Relaxed structures: CuGaSe2

In CuGaSe2, one Ga atom in 8 was replaced by Si or Zn. All runs used one cell of 32 atoms, in which the atoms and the lattice relaxed.

Si substituting for Ga in CuGaSe2 (P-4m2), 1 in 8, relaxed in PBEsol:
{"group": "I-42m", "cell": {"a": 11.151, "c": 11.086}, "sites": [["Cu", "16j", 0.0006, 0.2483, 0.7512], ["Ga", "2b", 0, 0, 0.5], ["Ga", "4c", 0, 0.5, 0], ["Ga", "8i", 0.2491, 0.2491, 0.4969], ["Se", "8i", 0.1213, 0.1213, 0.1268], ["Se", "8i", 0.1258, 0.1258, 0.6307], ["Se", "16j", 0.1246, 0.3743, 0.3671], ["Si", "2a", 0, 0, 0]]}

Zn substituting for Ga in CuGaSe2 (P-4m2), 1 in 8, relaxed in PBEsol:
{"group": "I-42m", "cell": {"a": 11.073, "c": 11.164}, "sites": [["Cu", "16j", 0.0011, 0.2501, 0.2494], ["Ga", "2b", 0, 0, 0.5], ["Ga", "4c", 0, 0.5, 0], ["Ga", "8i", 0.2487, 0.2487, 0.003], ["Se", "8i", 0.1246, 0.1246, 0.6315], ["Se", "8i", 0.125, 0.125, 0.1306], ["Se", "16j", 0.1251, 0.3746, 0.8697], ["Zn", "2a", 0, 0, 0]]}
